Crystal record: CuAlTe2 (Pmn21)

This crystal was derived from CuAlTe2 (I-42d) by rearranging the Al and Cu atoms into a pattern of space group Pmn21.

VASP relaxed the cell in PBEsol, with PBE PAW potentials (Al, Cu, Te), a 500 eV cutoff, Gaussian smearing of 0.1 eV. That geometry also served for the hybrid HSE06 (VASP). A copy was also relaxed with the machine-learned potential SevenNet-0 and r2SCAN (GPAW).

Computing times, on virtual CPUs of a shared Intel Xeon server
Method | k-points | One run
PBEsol (VASP) | 9×5×7 | not given
r2SCAN (GPAW) | 9×5×7 | 3.5 min on 8 CPUs
HSE06 (VASP) | 8×6×6 | not given
B1WC (VASP) | 4×2×3 | not given
SevenNet-0 | n/a | under 1 s on 1 CPU
One run is the wall time to compute the 8-atom cell from scratch, at fixed geometry with those k-points, plus any analysis of its bands, orbitals and charges, which differs between methods. HSE06 (VASP) takes its exact exchange from every second k-point along each axis. Semilocal runs correct the energies, forces and stresses of B1WC (VASP) for a coarse k-mesh, and a single run's time leaves them out.

Spin-orbit coupling is left out of the properties listed below, though the crystal holds Te.

Property | Method and value
Band gap (eV) | PBEsol gives 0.17, HSE06 gives 0.95, r2SCAN gives 0.47
Formation energy (eV/atom) | PBEsol gives −0.234, SevenNet-0 gives −0.320, r2SCAN gives −0.371
Volume per atom (Å³) | PBEsol gives 27.06, SevenNet-0 gives 28.12, r2SCAN gives 27.56
Bulk modulus (GPa) | PBEsol gives 55, SevenNet-0 gives 48
Harmonic-mean hole mass (m_e) | r2SCAN gives 0.43
Shear modulus (GPa) | PBEsol gives 23, SevenNet-0 gives 16

A sample of this composition has been made, with a cell that fits I-42d (quoted by Xiong et al., 2025).

At 0 K, PBEsol finds no imaginary vibration at the zone centre.

The crystal is orthorhombic (Pmn21). Its primitive cell in extended XYZ format, in Å:
8
Lattice="3.0216 -3.0216 0 5.9874 5.9874 0 0 0 5.9821" pbc="T T T"
Al 3.087 0.065 2.872
Al 5.908 5.908 5.863
Cu 5.976 2.954 3.104
Cu 3.019 3.019 0.113
Te 1.56 1.56 4.528
Te 4.406 4.406 4.451
Te 7.435 4.414 1.537
Te 4.589 1.567 1.46

Al has 4 Te at 2.55 to 2.70 Å; Cu has 4 Te at 2.53 to 2.59 Å.